Relaxed structures: Be3N2

The outermost plane of Be on both faces of a (10-10) film of Be3N2 was replaced by Mg, Mn or Zn. The film has 30 atoms in its cell. They relaxed, at the in-plane lattice that an earlier step gave it.

A (10-10) film of Be3N2, about 7 Å thick, relaxed in PBEsol:
30
Lattice="2.8371 0 0 0 9.7095 0 0 0 19.5584" pbc="T T F"
N 0 2.427 6.557
Be 0 0.857 6.698
Be 0 3.998 6.698
Be 1.419 2.427 7.347
N 1.419 0.032 7.353
N 1.419 4.823 7.353
Be 1.419 7.282 7.424
N 0 7.282 8.017
Be 0 5.55 8.087
Be 0 9.015 8.087
Be 1.419 0.764 8.99
Be 1.419 4.091 8.99
N 1.419 2.427 9.05
Be 0 7.282 9.731
N 0 0 9.779
Be 0 2.427 9.828
N 0 4.855 9.779
N 1.419 7.282 10.508
Be 1.419 5.618 10.569
Be 1.419 8.946 10.569
Be 0 0.695 11.471
N 0 2.427 11.542
Be 0 4.16 11.471
Be 1.419 2.427 12.134
N 1.419 4.887 12.206
Be 1.419 7.282 12.212
N 1.419 9.678 12.206
Be 0 5.711 12.86
Be 0 8.853 12.86
N 0 7.282 13.001

A (10-10) film of Be3N2, about 7 Å thick, relaxed in r2SCAN:
30
Lattice="2.8371 0 0 0 9.7095 0 0 0 19.5584" pbc="T T F"
N 0 2.427 6.564
Be 0 0.86 6.691
Be 0 3.995 6.691
Be 1.419 2.427 7.348
N 1.419 0.038 7.354
N 1.419 4.817 7.354
Be 1.419 7.282 7.431
N 0 7.282 8.012
Be 0 5.545 8.078
Be 0 9.019 8.078
Be 1.419 0.763 8.992
Be 1.419 4.092 8.992
N 1.419 2.427 9.054
Be 0 7.282 9.73
N 0 0 9.779
Be 0 2.427 9.828
N 0 4.855 9.779
N 1.419 7.282 10.504
Be 1.419 5.618 10.566
Be 1.419 8.946 10.566
Be 0 0.691 11.48
N 0 2.427 11.547
Be 0 4.164 11.48
Be 1.419 2.427 12.128
N 1.419 4.893 12.205
Be 1.419 7.282 12.21
N 1.419 9.672 12.205
Be 0 5.714 12.867
Be 0 8.85 12.867
N 0 7.282 12.994

A (10-10) film of Be3N2, about 7 Å thick, with Mg for the outermost Be, relaxed in PBEsol:
30
Lattice="2.8371 0 0 0 9.7095 0 0 0 19.4434" pbc="T T F"
Mg 0 0.493 6.157
N 0 2.427 6.19
Mg 0 4.362 6.157
Be 1.419 2.427 7.008
N 1.419 5.182 7.323
N 1.419 9.383 7.323
Be 1.419 7.282 7.627
Be 0 5.67 8.15
Be 0 8.895 8.15
N 0 7.282 8.298
N 1.419 2.427 8.689
Be 1.419 0.713 8.833
Be 1.419 4.142 8.833
Be 0 2.427 9.503
N 0 0 9.722
N 0 4.855 9.722
Be 0 7.282 9.94
Be 1.419 5.568 10.611
Be 1.419 8.997 10.611
N 1.419 7.282 10.754
N 0 2.427 11.145
Be 0 0.815 11.294
Be 0 4.04 11.294
Be 1.419 2.427 11.817
N 1.419 0.327 12.12
N 1.419 4.528 12.12
Be 1.419 7.282 12.436
Mg 0 5.348 13.287
N 0 7.282 13.253
Mg 0 9.216 13.287

A (10-10) film of Be3N2, about 7 Å thick, with Mg for the outermost Be, relaxed in r2SCAN:
30
Lattice="2.8371 0 0 0 9.7095 0 0 0 19.4434" pbc="T T F"
Mg 0 0.497 6.162
N 0 2.427 6.199
Mg 0 4.357 6.162
Be 1.419 2.427 7.012
N 1.419 5.173 7.321
N 1.419 9.391 7.321
Be 1.419 7.282 7.633
Be 0 5.669 8.143
Be 0 8.895 8.143
N 0 7.282 8.293
N 1.419 2.427 8.696
Be 1.419 0.712 8.836
Be 1.419 4.143 8.836
Be 0 2.427 9.507
N 0 0 9.722
N 0 4.855 9.722
Be 0 7.282 9.936
Be 1.419 5.567 10.607
Be 1.419 8.997 10.607
N 1.419 7.282 10.747
N 0 2.427 11.151
Be 0 0.814 11.3
Be 0 4.041 11.3
Be 1.419 2.427 11.81
N 1.419 0.318 12.122
N 1.419 4.536 12.122
Be 1.419 7.282 12.431
N 0 7.282 13.245
Mg 0 5.352 13.282
Mg 0 9.212 13.282

A (10-10) film of Be3N2, about 7 Å thick, with Mn for the outermost Be, spin-polarized, relaxed in PBEsol:
30
Lattice="2.8371 0 0 0 9.7095 0 0 0 19.4434" pbc="T T F"
N 0 2.427 6.146
Mn 0 0.624 6.313
Mn 0 4.231 6.313
Be 1.419 2.427 7.025
N 1.419 5.149 7.326
N 1.419 9.416 7.326
Be 1.419 7.282 7.537
Be 0 5.658 8.158
N 0 7.282 8.236
Be 0 8.906 8.158
N 1.419 2.427 8.726
Be 1.419 0.728 8.847
Be 1.419 4.127 8.847
Be 0 2.427 9.546
N 0 0 9.722
N 0 4.855 9.722
Be 0 7.282 9.897
Be 1.419 5.583 10.596
Be 1.419 8.981 10.596
N 1.419 7.282 10.717
N 0 2.427 11.207
Be 0 0.803 11.285
Be 0 4.052 11.285
Be 1.419 2.427 11.907
N 1.419 0.294 12.117
N 1.419 4.561 12.117
Be 1.419 7.282 12.419
Mn 0 5.479 13.13
Mn 0 9.085 13.13
N 0 7.282 13.298

A (10-10) film of Be3N2, about 7 Å thick, with Mn for the outermost Be, spin-polarized, relaxed in r2SCAN (doubtful):
30
Lattice="2.8371 0 0 0 9.7095 0 0 0 19.4434" pbc="T T F"
Mn 0 0.5 6.029
Mn 0 4.355 6.029
N 0 2.427 6.24
Be 1.419 2.427 7.069
N 1.419 5.112 7.338
N 1.419 9.453 7.338
Be 1.419 7.282 7.587
Be 0 5.638 8.125
Be 0 8.926 8.125
N 0 7.282 8.227
N 1.419 2.427 8.745
Be 1.419 0.722 8.853
Be 1.419 4.132 8.853
Be 0 2.427 9.555
N 0 0 9.722
N 0 4.855 9.722
Be 0 7.282 9.888
Be 1.419 5.577 10.59
Be 1.419 8.987 10.59
N 1.419 7.282 10.698
N 0 2.427 11.216
Be 0 0.784 11.318
Be 0 4.071 11.318
Be 1.419 2.427 11.857
N 1.419 0.257 12.105
N 1.419 4.598 12.105
Be 1.419 7.282 12.374
N 0 7.282 13.204
Mn 0 5.354 13.415
Mn 0 9.21 13.415

A (10-10) film of Be3N2, about 7 Å thick, with Zn for the outermost Be, relaxed in PBEsol:
30
Lattice="2.8371 0 0 0 9.7095 0 0 0 19.4434" pbc="T T F"
Zn 0 0.562 6.212
N 0 2.427 6.231
Zn 0 4.293 6.212
Be 1.419 2.427 7.047
N 1.419 5.158 7.336
N 1.419 9.406 7.336
Be 1.419 7.282 7.584
Be 0 5.661 8.134
Be 0 8.903 8.134
N 0 7.282 8.257
N 1.419 2.427 8.721
Be 1.419 0.717 8.848
Be 1.419 4.138 8.848
Be 0 2.427 9.538
N 0 0 9.722
N 0 4.855 9.722
Be 0 7.282 9.906
Be 1.419 5.572 10.595
Be 1.419 8.993 10.595
N 1.419 7.282 10.723
N 0 2.427 11.187
Be 0 0.807 11.309
Be 0 4.048 11.309
Be 1.419 2.427 11.86
N 1.419 0.303 12.108
N 1.419 4.552 12.108
Be 1.419 7.282 12.396
Zn 0 5.417 13.231
N 0 7.282 13.213
Zn 0 9.147 13.231

A (10-10) film of Be3N2, about 7 Å thick, with Zn for the outermost Be, relaxed in r2SCAN:
30
Lattice="2.8371 0 0 0 9.7095 0 0 0 19.4434" pbc="T T F"
Zn 0 0.557 6.195
N 0 2.427 6.241
Zn 0 4.298 6.195
Be 1.419 2.427 7.053
N 1.419 5.149 7.336
N 1.419 9.415 7.336
Be 1.419 7.282 7.593
Be 0 5.66 8.126
Be 0 8.904 8.126
N 0 7.282 8.253
N 1.419 2.427 8.727
Be 1.419 0.715 8.851
Be 1.419 4.139 8.851
Be 0 2.427 9.54
N 0 0 9.722
N 0 4.855 9.722
Be 0 7.282 9.903
Be 1.419 5.57 10.593
Be 1.419 8.994 10.593
N 1.419 7.282 10.717
N 0 2.427 11.191
Be 0 0.806 11.318
Be 0 4.049 11.318
Be 1.419 2.427 11.851
N 1.419 0.295 12.107
N 1.419 4.56 12.107
Be 1.419 7.282 12.39
Zn 0 5.412 13.249
N 0 7.282 13.202
Zn 0 9.153 13.249
